Relaxed structures: HfZrS4

In HfZrS4, every Zr atom was replaced by Ti or Sn. Each began in the structure of HfZrS4, and the atoms and the lattice relaxed within its symmetry.

HfTiS4 (Pmmn), held on the lattice of HfZrS4, relaxed in PBEsol (VASP):
{"group": "Pmmn", "origin": 2, "cell": {"a": 4.347, "b": 4.347, "c": 12.599}, "sites": [["Hf", "2a", 0.25, 0.25, 0.3714], ["S", "2b", 0.25, 0.75, 0.0297], ["S", "2b", 0.25, 0.75, 0.271], ["S", "2b", 0.25, 0.75, 0.5279], ["S", "2b", 0.25, 0.75, 0.7865], ["Ti", "2a", 0.25, 0.25, 0.8783]]}
